Computed properties of Rb4P3Br3 (Cm)

This crystal was modelled from K4P3Br3 (Cm; itself made from K2Se3 by substitution) by replacing K by Rb.

How was it computed?
VASP relaxed the cell in PBE, with PBE PAW potentials (P, Br, Rb_sv), a 450 eV cutoff, Gaussian smearing of 0.02 eV. That geometry also served for the hybrid HSE06@PBE (GPAW) and r2SCAN+rVV10 (VASP).

Computing times, on virtual CPUs of a shared server
Method | k-points | One run
PBE (VASP) | 4×4×3 | not given
r2SCAN+rVV10 (VASP) | 4×4×3 | not given
HSE06@PBE (GPAW) | 2×2×2 | 69 s on 4 CPUs
One run is the wall time to compute the 10-atom cell from scratch, at fixed geometry with those k-points, plus any analysis of its bands, orbitals and charges, which differs between methods.

A machine-learned potential finds that this structure, once disturbed, distorts and gains at least 44 meV per atom. The formation energy's elemental references include the Br2 molecule and orthorhombic P.

Where are the atoms?
The crystal is monoclinic (Cm). Its primitive cell in extended XYZ format, in Å:
10
Lattice="5.8519 -4.2092 1.0402 5.8519 4.2092 1.0402 1.4646 0 9.7827" pbc="T T T"
P 10.178 0 2.488
P 4.492 2.26 1.334
P 4.492 -2.26 1.334
Rb 12.458 0 8.936
Rb 1.635 0 1.728
Rb 4.707 0 4.728
Rb 7.342 0 8.136
Br 3.966 0 8.063
Br 7.425 -2.101 5.534
Br 7.425 2.101 5.534

What does the calculation predict?
Property | Method and value
Band gap (eV) | PBE gives 1.98, HSE06@PBE gives 2.76, r2SCAN+rVV10 gives 2.21
Formation energy (eV/atom) | PBE gives −0.962
Volume per atom (Å³) | PBE gives 46.91

In PBE the gap is nearly direct; the valence edge is mainly P p and Br p; the conduction edge is mainly P p. Local-orbital PBE in the program SIESTA has no result, as its relaxation didn't settle in 14 steps. The machine-learned potential MACE-MPA-0 has no result, as it relaxes the crystal to another structure.